Relaxed structures: Zn2Sn3O8

Biaxial strain was applied to Zn2Sn3O8 in the (0001) plane. Positive strain is tensile. Indices refer to the conventional cell of the ordered crystal (P63mc). The atoms and the rest of the lattice relaxed, so that the only stress is the imposed one.

Zn2Sn3O8 (P63mc), -1% biaxial strain in the (0001) plane, relaxed in PBEsol (VASP):
{"group": "P6_3mc", "cell": {"a": 6.205, "c": 9.411}, "sites": [["O", "2a", 0, 0, 0.3603], ["O", "2b", "1/3", "2/3", 0.126], ["O", "6c", 0.032, 0.516, 0.3715], ["O", "6c", 0.1666, 0.3333, 0.6377], ["Sn", "6c", 0.1641, 0.3282, 0.2447], ["Zn", "2b", "1/3", "2/3", 0.5388], ["Zn", "2b", "1/3", "2/3", 0.9067]]}

Zn2Sn3O8 (P63mc), -2% biaxial strain in the (0001) plane, relaxed in PBEsol (VASP):
{"group": "P6_3mc", "cell": {"a": 6.143, "c": 9.521}, "sites": [["O", "2a", 0, 0, 0.3606], ["O", "2b", "1/3", "2/3", 0.1262], ["O", "6c", 0.0318, 0.5159, 0.3716], ["O", "6c", 0.1668, 0.3336, 0.6373], ["Sn", "6c", 0.1642, 0.3283, 0.2445], ["Zn", "2b", "1/3", "2/3", 0.5367], ["Zn", "2b", "1/3", "2/3", 0.9096]]}

Zn2Sn3O8 (P63mc), -3% biaxial strain in the (0001) plane, relaxed in PBEsol (VASP):
{"group": "P6_3mc", "cell": {"a": 6.08, "c": 9.631}, "sites": [["O", "2a", 0, 0, 0.3608], ["O", "2b", "1/3", "2/3", 0.1262], ["O", "6c", 0.0318, 0.5159, 0.3716], ["O", "6c", 0.1671, 0.3342, 0.6371], ["Sn", "6c", 0.1642, 0.3285, 0.2444], ["Zn", "2b", "1/3", "2/3", 0.5345], ["Zn", "2b", "1/3", "2/3", 0.9126]]}

Zn2Sn3O8 (P63mc), -3% biaxial strain in the (0001) plane, other dimensions held, relaxed in PBEsol (VASP):
{"group": "P6_3mc", "cell": {"a": 6.08, "c": 9.302}, "sites": [["O", "2a", 0, 0, 0.3655], ["O", "2b", "1/3", "2/3", 0.125], ["O", "6c", 0.0312, 0.5156, 0.3733], ["O", "6c", 0.1662, 0.3324, 0.6347], ["Sn", "6c", 0.1639, 0.3279, 0.2448], ["Zn", "2b", "1/3", "2/3", 0.5364], ["Zn", "2b", "1/3", "2/3", 0.9081]]}
